Crystal record: Mn2Co4In5Ga (I4/mmm)

This crystal was derived from MnCo2Ga3 (P4/mmm) by replacing 83.3% of the Ga by In in an ordered pattern.

PBEsol: plane-wave DFT, gave the structure
HSEsol: hybrid DFT, relaxed for itself
SevenNet-l3i5: machine-learned potential, relaxed for itself

Computing times, on virtual CPUs of a shared AMD EPYC server
Method | k-points | One run
PBEsol | 8×8×8 | 2.9 min on 1 CPU
r2SCAN | 8×8×8 | 1.7 min on 2 CPUs
HSEsol | 8×8×8 | 4.2 min on 16 CPUs
SevenNet-l3i5 | n/a | under 1 s on 1 CPU
PBEsol+DMFT (w2dynamics) | 8×8×8 | not given
One run is the wall time to compute the 12-atom cell from scratch, at fixed geometry with those k-points, plus any analysis of its bands, orbitals and charges, which differs between methods. DMFT's k-points and times are for primitive cells, which can have fewer atoms, and one run covers its bands and all the iterations of its loop.

The formation energy's elemental references include antiferromagnetic fcc Mn. HSEsol tends to make a metal's bands too wide and its moments too large, so a GGA is often nearer to measurement. HSEsol is HSE06's screened hybrid on PBEsol in place of PBE. The density of states is a broadened average over interpolated bands, and can be 20% or more from the value at the Fermi level itself. The spins were started parallel, and another order may lie lower.

The crystal is tetragonal (I4/mmm). Its primitive cell in POSCAR format:
Mn2Co4In5Ga
1.0
0 4.1855 0
0 0 -4.1855
-10.0615 -2.0927 2.0927
Mn Co In Ga
2 4 5 1
Direct
0 0 0
0.5 0.5 0
0.1768 0.1768 0.3536
0.6768 0.6768 0.3536
0.3232 0.3232 0.6464
0.8232 0.8232 0.6464
0.25 0.75 0.5
0.0928 0.5928 0.1855
0.5937 0.0937 0.1875
0.4072 0.9072 0.8145
0.9063 0.4063 0.8125
0.75 0.25 0.5

At 0 K, PBEsol finds no imaginary vibration at the zone centre. In PBEsol it is unstable against its elements.

Property | PBEsol | HSEsol | SevenNet-l3i5
Formation energy (eV/atom) | 0.098 | n/a | 0.095
Spin moment per atom (μB) | 0.44 | 1.17 | n/a
Volume per atom (Å³) | 14.69 | n/a | 15.64
Bulk modulus (GPa) | 127 | n/a | 107
Density of states within 0.4 eV of E_F (states/eV per atom) | 0.73 | 0.41 | n/a
Shear modulus (GPa) | 59 | n/a | 24

It has no band gap in PBEsol, and the states at the Fermi level are mainly Co d and Mn d. It has none in HSEsol either. Dynamical mean-field theory (PBEsol+DMFT in w2dynamics; U = 7.3 eV and J = 0.88 eV on Co d; U = 6 eV and J = 0.76 eV on Mn d) describes the paramagnet at 600 K. Such results depend on U and J. The paramagnet is a bad metal, in which d electrons of Mn scatter too strongly to form quasiparticles, so it has no mass enhancement. It has unscreened d moments of up to 3.1 μB.